Computed properties of LaCoNiAs2 (I-4m2)

The starting structure is a calculated one from the Alexandria database (agm005021530).

Method
PBEsol: plane-wave DFT (our DFT code), gave the structure
HSE06: hybrid DFT (our DFT code), relaxed for itself
MACE-MPA-0: machine-learned potential, relaxed for itself
r2SCAN: meta-GGA DFT (our DFT code), relaxed for itself

Computing times, on virtual CPUs of a shared AMD EPYC server
Method | k-points | One run
PBEsol (our DFT code) | 9×9×9 | 77 s on 1 CPU
r2SCAN (our DFT code) | 9×9×9 | 76 s on 1 CPU
rMS-RPBEl (VASP) | 9×9×9 | not given
HSE06 (our DFT code) | 7×7×7 | 1.7 min on 6 CPUs
MACE-MPA-0 | n/a | under 1 s on 1 CPU
PBEsol+DMFT (w2dynamics) | 12×12×12 | not given
One run is the wall time to compute the 5-atom cell from scratch, at fixed geometry with those k-points, plus any analysis of its bands, orbitals and charges, which differs between methods. DMFT's k-points and times are for primitive cells, which can have fewer atoms, and one run covers its bands and all the iterations of its loop.

HSE06 tends to make a metal's bands too wide and its moments too large, so a GGA is often nearer to measurement. The density of states is a broadened average over interpolated bands, and can be 20% or more from the value at the Fermi level itself. Bulk LaCoNiAs2 was computed with parallel spins. At its relaxed geometry under PBEsol, the lower of two antiparallel starts ends within 15 meV per magnetic atom, so the true order is left open.

Structure
The crystal is tetragonal (I-4m2). Its primitive cell in POSCAR format:
LaCoNiAs2
1.0
0 -4.0604 0
0 0 4.0604
-5.0495 -2.0302 -2.0302
Co Ni As La
1 1 2 1
Direct
0.25 0.25 0.5
0.75 0.75 0.5
0.3638 0.6362 0.2724
0.6362 0.3638 0.7276
0 0 0

Properties
Formation energy (eV/atom): PBEsol gives −0.808, MACE-MPA-0 gives −0.782
Spin moment per atom (μB): PBEsol gives 0.13, HSE06 gives 0.43, r2SCAN gives 0.36
Volume per atom (Å³): PBEsol gives 16.65, MACE-MPA-0 gives 17.30
Bulk modulus (GPa): PBEsol gives 113, MACE-MPA-0 gives 101
Density of states at E_F (states/eV per atom): PBEsol gives 0.91, HSE06 gives 0.36, r2SCAN gives 0.45
Shear modulus (GPa): PBEsol gives 43, MACE-MPA-0 gives 45

It has no band gap in PBEsol, and the states at the Fermi level are mainly Co d and Ni d. It has none in HSE06 either. Dynamical mean-field theory (PBEsol+DMFT in w2dynamics; U = 7.3 eV and J = 0.88 eV on Co d; U = 8.5 eV and J = 0.93 eV on Ni d; a static U of 2 eV on As p; no 4f states) describes the paramagnet at 600 K. Such results depend on U and J, and some true Mott insulators stay metals. The paramagnet is a Fermi liquid. It has a mass enhancement of 1.6 and no large unscreened d moment.

Stability
At 0 K, PBEsol finds no imaginary vibration at the zone centre.